Relaxed structures: In6Te3SeS2

In a sheet of In6Te3SeS2, every In atom was replaced by Al or Ga. Each began in the structure of In6Te3SeS2, and the atoms and the in-plane lattice relaxed within its symmetry.

A sheet of Al6Te3SeS2, relaxed in r2SCAN (VASP):
12
Lattice="10.1554 -0.0033 0 -0.7379 3.8037 0 0 0 18.3613" pbc="T T F"
Te 2.171 0.421 6.485
Se 5.207 2.984 6.848
S 8.667 1.681 6.982
Al 2.986 2.553 7.839
Al 9.329 3.783 7.869
Al 6.609 1.282 7.973
Al 0.121 0.023 10.433
Al 2.828 2.522 10.404
Al 6.56 1.273 10.551
S 2.214 0.43 11.303
Te 8.843 1.715 11.854
Te 4.992 2.942 11.869

A sheet of Al6Te3SeS2, relaxed in PBEsol (VASP):
12
Lattice="10.0569 -0.0047 0 -0.7313 3.7696 0 0 0 18.3613" pbc="T T F"
Te 2.153 0.418 6.468
Se 5.152 2.955 6.808
S 8.586 1.666 6.94
Al 2.956 2.529 7.852
Al 9.238 3.748 7.867
Al 6.543 1.269 7.965
Al 0.113 0.022 10.431
Al 2.801 2.499 10.415
Al 6.5 1.261 10.541
S 2.19 0.425 11.349
Te 8.753 1.698 11.881
Te 4.95 2.916 11.894

A sheet of Ga6Te3SeS2, relaxed in r2SCAN (VASP):
12
Lattice="10.1742 -0.0051 0 -0.7399 3.8141 0 0 0 18.2034" pbc="T T F"
Te 2.18 0.423 6.477
Se 5.209 2.989 6.818
S 8.681 1.684 6.946
Ga 2.98 2.557 7.816
Ga 9.366 3.796 7.867
Ga 6.613 1.283 7.97
Ga 2.851 2.532 10.249
Ga 0.109 0.021 10.297
Ga 6.571 1.275 10.411
S 2.214 0.43 11.193
Te 8.853 1.717 11.699
Te 5.007 2.95 11.713

A sheet of Ga6Te3SeS2, relaxed in PBEsol (VASP):
12
Lattice="10.091 -0.0049 0 -0.7338 3.7827 0 0 0 18.2034" pbc="T T F"
Te 2.165 0.42 6.472
Se 5.166 2.965 6.802
S 8.611 1.671 6.924
Ga 2.957 2.536 7.829
Ga 9.289 3.765 7.864
Ga 6.56 1.273 7.973
Ga 0.105 0.02 10.287
Ga 2.825 2.511 10.254
Ga 6.519 1.265 10.403
S 2.193 0.426 11.216
Te 8.779 1.703 11.708
Te 4.97 2.927 11.723
